NdTi2Co10 (Immm)

The starting structure is Materials Project mp-1220554.

Method
VASP relaxed the atoms and the lattice in PBE, with PBE PAW potentials (Ti_pv, Co, Nd_3), a 520 eV cutoff, Gaussian smearing of 0.1 eV and 6×6×6 k-points along the computed cell's own vectors. The spins are collinear and spin–orbit coupling is left out, so no moment has an orbital part. An atom's moment is the part within a sphere round it, so the atoms' moments needn't add up to the cell's. In a test, such moments on V to Ni lay typically 0.2 to 0.4 μB from measured ordered moments. In a test, a search of spin orders like the one below ended with antiparallel spins for three in four known antiferromagnets, and with parallel ones for seven in eight ferromagnets.

Computing times, on virtual CPUs of a shared server
Method | k-points | Work | Runs | Total CPU time
PBE (VASP) | 6×6×6 | 1 cell of 13 atoms, relaxed | 5 | 20 h
A total includes any relaxation, mostly from another method's geometry, and further runs for band edges, spin states, other properties or references, whose cells and meshes can differ.

The 4f electrons of Nd are frozen in the core, as in Nd³⁺, so no computed moment includes theirs. By Hund's rules the free ion has 3.27 μB, from spin and orbit together, and a crystal's field can lower that. The PBE formation energy is against the pure elements, each relaxed by the same method, and has no fitted corrections. In a test on known compounds, such values lay typically 0.05 eV per atom from measured enthalpies, and over 0.18 in one case of ten. It doesn't show whether the crystal is stable against other compounds.

Structure
The crystal is orthorhombic, Immm (No. 71), with a = 4.688 Å, b = 8.391 Å, c = 8.559 Å. These and the sites are of the conventional cell, and the computed one has 13 atoms.

Element | Site | Position | Spin moment in PBE, without the 4f electrons of Nd (μB)
Ti | 4i | 0, 0, 0.3495 | −0.58
Co | 4h | 1/2, 0.2253, 0 | 1.29
Co | 4j | 1/2, 0, 0.2221 | 1.13
Co | 8k | 1/4, 1/4, 1/4 | 1.18
Co | 4g | 0, 0.3603, 0 | 1.65
Nd | 2a | 0, 0, 0 | −0.18

Results
Net spin moment of the 13-atom cell, without the 4f electrons of Nd: PBE gives 10.98 μB
Formation energy: PBE gives −0.125 eV/atom
Volume: PBE gives 12.95 Å³ per atom

In PBE the state given has antiparallel spins that don't cancel, and no gap or one of under 0.1 eV. Its spins started with sizes of 2.5 μB on Co. The crystal was first relaxed from a start with parallel spins, and two other patterns of signs were then tried at that geometry. The first state is the one given. The nearest other had antiparallel spins that cancel, and lay 98 meV per atom of Co above it. An order that wasn't tried may lie lower. The relaxation kept the symmetry of the atoms and their starting spins. Any distortions of under 0.02 Å were then averaged out.